Relaxed structures: HgAl2Se4

Biaxial strain was applied to HgAl2Se4 in the (110) plane. Positive strain is tensile. The atoms and the rest of the lattice relaxed, so that the only stress is the imposed one.

HgAl2Se4 (I-4), -3% biaxial strain in the (110) plane, relaxed in PBEsol (VASP):
{"group": "C2", "cell": {"a": 7.869, "b": 10.459, "c": 5.717, "beta": 133.44}, "sites": [["Al", "2a", 0, 0.4989, 0], ["Al", "2b", 0, 0.2482, 0.5], ["Hg", "2a", 0, 0.994, 0], ["Se", "4c", 0.2245, 0.6451, 0.9846], ["Se", "4c", 0.2451, 0.3594, 0.4598]]}

HgAl2Se4 (I-4), -1.5% biaxial strain in the (110) plane, relaxed in PBEsol (VASP):
{"group": "C2", "cell": {"a": 7.991, "b": 10.621, "c": 5.722, "beta": 134.24}, "sites": [["Al", "2a", 0, 0.4995, 0], ["Al", "2b", 0, 0.2492, 0.5], ["Hg", "2a", 0, 0.9971, 0], ["Se", "4c", 0.2232, 0.6426, 0.9836], ["Se", "4c", 0.2421, 0.3594, 0.4606]]}

HgAl2Se4 (I-4), +1.5% biaxial strain in the (110) plane, relaxed in PBEsol (VASP):
{"group": "C2", "cell": {"a": 8.036, "b": 10.944, "c": 5.749, "beta": 134.26}, "sites": [["Al", "2a", 0, 0.5004, 0], ["Al", "2b", 0, 0.7507, 0.5], ["Hg", "2a", 0, 0.0026, 0], ["Se", "4c", 0.2268, 0.3602, 0.9912], ["Se", "4c", 0.2377, 0.638, 0.4599]]}

HgAl2Se4 (I-4), +3% biaxial strain in the (110) plane, relaxed in PBEsol (VASP):
{"group": "C2", "cell": {"a": 7.969, "b": 11.106, "c": 5.764, "beta": 133.54}, "sites": [["Al", "2a", 0, 0.5006, 0], ["Al", "2b", 0, 0.7512, 0.5], ["Hg", "2a", 0, 0.005, 0], ["Se", "4c", 0.2313, 0.3608, 0.999], ["Se", "4c", 0.2362, 0.6358, 0.4584]]}

HgAl2Se4 (I-4), +3% biaxial strain in the (110) plane, other dimensions held, relaxed in PBEsol (VASP):
{"group": "C2", "cell": {"a": 8.112, "b": 11.106, "c": 5.823, "beta": 134.15}, "sites": [["Al", "2a", 0, 0.4993, 0], ["Al", "2b", 0, 0.7493, 0.5], ["Hg", "2a", 0, 0.9974, 0], ["Se", "4c", 0.2263, 0.3644, 0.4595], ["Se", "4c", 0.2302, 0.6376, 0.9986]]}
